Relaxed structures: Hg3ZnTe4

The Zn and Hg atoms of Hg3ZnTe4 were arranged in different patterns on the sites that they share. All patterns used one cell of 16 atoms with 8 of these sites, and the atoms and the lattice relaxed.

Hg3ZnTe4 (Fmm2), relaxed in r2SCAN (VASP):
{"group": "Fmm2", "cell": {"a": 9.136, "b": 9.14, "c": 12.905}, "sites": [["Hg", "4a", 0, 0, 0.9998], ["Hg", "8b", 0.25, 0.25, 0.2501], ["Te", "8c", 0, 0.2373, 0.6193], ["Te", "8d", 0.2369, 0, 0.3804], ["Zn", "4a", 0, 0, 0.5005]]}

Hg3ZnTe4 (Fmm2), relaxed in PBEsol (GPAW):
{"group": "Fmm2", "cell": {"a": 9.042, "b": 9.048, "c": 12.772}, "sites": [["Hg", "4a", 0, 0, 0.0004], ["Hg", "8b", 0.25, 0.25, 0.2501], ["Te", "8c", 0, 0.2371, 0.6194], ["Te", "8d", 0.2375, 0, 0.3804], ["Zn", "4a", 0, 0, 0.4999]]}

Hg3ZnTe4 (Fmm2), relaxed in WC (SIESTA):
{"group": "Fmm2", "cell": {"a": 8.995, "b": 9.0, "c": 12.71}, "sites": [["Hg", "4a", 0, 0, 0.0001], ["Hg", "8b", 0.25, 0.25, 0.2501], ["Te", "8c", 0, 0.2383, 0.6197], ["Te", "8d", 0.2384, 0, 0.3801], ["Zn", "4a", 0, 0, 0.5001]]}

Hg3ZnTe4 (Pmm2), relaxed in r2SCAN (VASP):
{"group": "Pmm2", "cell": {"a": 4.557, "b": 9.135, "c": 6.476}, "sites": [["Hg", "1b", 0, 0.5, 0.0009], ["Hg", "2h", 0.5, 0.2393, 0.4995], ["Te", "1c", 0.5, 0, 0.2192], ["Te", "1d", 0.5, 0.5, 0.2606], ["Te", "2g", 0, 0.2378, 0.7613], ["Zn", "1a", 0, 0, 0.9977]]}

Hg3ZnTe4 (Pmm2), relaxed in PBEsol (GPAW):
{"group": "Pmm2", "cell": {"a": 4.514, "b": 9.038, "c": 6.407}, "sites": [["Hg", "1b", 0, 0.5, 0.0005], ["Hg", "2h", 0.5, 0.2395, 0.4997], ["Te", "1c", 0.5, 0, 0.2193], ["Te", "1d", 0.5, 0.5, 0.2602], ["Te", "2g", 0, 0.2378, 0.7611], ["Zn", "1a", 0, 0, 0.9984]]}

Hg3ZnTe4 (Pmm2), relaxed in WC (SIESTA):
{"group": "Pmm2", "cell": {"a": 4.497, "b": 8.988, "c": 6.365}, "sites": [["Hg", "1b", 0, 0.5, 0.9987], ["Hg", "2h", 0.5, 0.2418, 0.5001], ["Te", "1c", 0.5, 0, 0.2231], ["Te", "1d", 0.5, 0.5, 0.2572], ["Te", "2g", 0, 0.2383, 0.7603], ["Zn", "1a", 0, 0, 0.0004]]}

Hg3ZnTe4 (Amm2), relaxed in r2SCAN (VASP):
{"group": "Amm2", "cell": {"a": 4.558, "b": 9.148, "c": 12.949}, "sites": [["Hg", "2a", 0, 0, 0.9982], ["Hg", "4e", 0.5, 0.2462, 0.7497], ["Te", "2b", 0.5, 0, 0.1258], ["Te", "2b", 0.5, 0, 0.6145], ["Te", "4d", 0, 0.2392, 0.3809], ["Zn", "2a", 0, 0, 0.5002]]}

Hg3ZnTe4 (Amm2), relaxed in WC (SIESTA):
{"group": "Amm2", "cell": {"a": 4.498, "b": 9.001, "c": 12.735}, "sites": [["Hg", "2a", 0, 0, 0.998], ["Hg", "4e", 0.5, 0.2482, 0.7499], ["Te", "2b", 0.5, 0, 0.1246], ["Te", "2b", 0.5, 0, 0.616], ["Te", "4d", 0, 0.2395, 0.3803], ["Zn", "2a", 0, 0, 0.501]]}

Hg3ZnTe4 (Pc), relaxed in PBEsol (GPAW):
{"group": "Pc", "cell": {"a": 7.832, "b": 9.046, "c": 7.818, "beta": 109.28}, "sites": [["Hg", "2a", 0.502, 0.1302, 0.5014], ["Hg", "2a", 0.9964, 0.3793, 0.4987], ["Hg", "2a", 0.9974, 0.1316, 0.9988], ["Te", "2a", 0.1223, 0.1241, 0.3767], ["Te", "2a", 0.1453, 0.3759, 0.8786], ["Te", "2a", 0.6158, 0.3877, 0.3613], ["Te", "2a", 0.6187, 0.137, 0.8843], ["Zn", "2a", 0.5021, 0.3794, 0.0002]]}

Hg3ZnTe4 (Pc), relaxed in WC (SIESTA):
{"group": "Pc", "cell": {"a": 7.787, "b": 8.996, "c": 7.786, "beta": 109.37}, "sites": [["Hg", "2a", 0.5014, 0.1287, 0.5005], ["Hg", "2a", 0.9974, 0.379, 0.4999], ["Hg", "2a", 0.9986, 0.1294, 0.9981], ["Te", "2a", 0.1221, 0.1251, 0.3755], ["Te", "2a", 0.1433, 0.3755, 0.879], ["Te", "2a", 0.6164, 0.3863, 0.3633], ["Te", "2a", 0.6193, 0.1363, 0.8828], ["Zn", "2a", 0.5015, 0.3788, 0.0008]]}
